Crystal record: WAs2 (I4/mcm)

WAs2 was derived from CrSb2 (Pnnm) by replacing Cr by W, then relaxing it anew from a structure of space group I4/mcm, then replacing Sb by As.

How was it computed?
The geometry is from r2SCAN (VASP, 450 eV cutoff) under symmetry constraints. Values from PBEsol (VASP), the machine-learned potential SevenNet-l3i5 and SCAN (VASP) follow a separate relaxation.

Computing times, on virtual CPUs of a shared Intel Xeon server
Method | k-points | One run
r2SCAN (VASP) | 8×8×8 | not given
r2SCAN (GPAW) | 8×8×8 | 2.3 min on 4 CPUs
PBEsol (VASP) | 8×8×8 | not given
SCAN (VASP) | 8×8×8 | not given
SevenNet-l3i5 | n/a | under 1 s on 1 CPU
One run is the wall time to compute the 6-atom cell from scratch, at fixed geometry with those k-points, plus any analysis of its bands, orbitals and charges, which differs between methods.

The density of states is a broadened average over interpolated bands, and can be 20% or more from the value at the Fermi level itself.

Where are the atoms?
The crystal is tetragonal (I4/mcm). Its primitive cell in POSCAR format:
WAs2
1.0
-2.9642 2.9642 2.8688
2.9642 -2.9642 2.8688
2.9642 2.9642 -2.8688
W As
2 4
Direct
0.25 0.25 0
0.75 0.75 0
0.1489 0.6489 0.7977
0.6489 0.8511 0.5
0.3511 0.1489 0.5
0.8511 0.3511 0.2023

What does the calculation predict?
Property | r2SCAN | PBEsol | SevenNet-l3i5 | SCAN
Formation energy (eV/atom) | 0.154 | 0.082 | −0.009 | 0.180
Volume per atom (Å³) | 16.80 | 16.53 | 16.96 | 16.44
Bulk modulus (GPa) | n/a | 175 | 159 | n/a
Density of states at E_F (states/eV per atom) | 0.56 | 0.58 | n/a | 0.51
Shear modulus (GPa) | n/a | 82 | 53 | n/a
Debye temperature from elasticity (K) | n/a | 353 | 287 | n/a

It has no band gap in r2SCAN, and the states at the Fermi level are mainly W d.

What has been measured?
A sample of this composition has been made, with a cell that fits C2/m (Taylor et al., 1965).

What is known of its stability?
At 0 K, PBEsol finds no imaginary vibration at the zone centre. In r2SCAN it is unstable against its elements.